Relaxed structures: Ni2Al5

In Ni2Al5, every Ni atom was replaced by Co or Cu. Each began in the structure of Ni2Al5, and the atoms and the lattice relaxed within its symmetry.

Co2Al5 (P63/mmc), relaxed in PBE (VASP):
{"group": "P6_3/mmc", "cell": {"a": 7.674, "c": 7.587}, "sites": [["Al", "2a", 0, 0, 0], ["Al", "6h", 0.0645, 0.5322, 0.75], ["Al", "12k", 0.1944, 0.3888, 0.06], ["Co", "2c", "1/3", "2/3", 0.25], ["Co", "6h", 0.1275, 0.2549, 0.75]]}

Cu2Al5 (P63/mmc), relaxed in PBE (VASP):
{"group": "P6_3/mmc", "cell": {"a": 7.908, "c": 7.835}, "sites": [["Al", "2a", 0, 0, 0], ["Al", "6h", 0.0608, 0.5304, 0.75], ["Al", "12k", 0.2024, 0.4049, 0.0393], ["Cu", "2c", "1/3", "2/3", 0.25], ["Cu", "6h", 0.1179, 0.2358, 0.75]]}
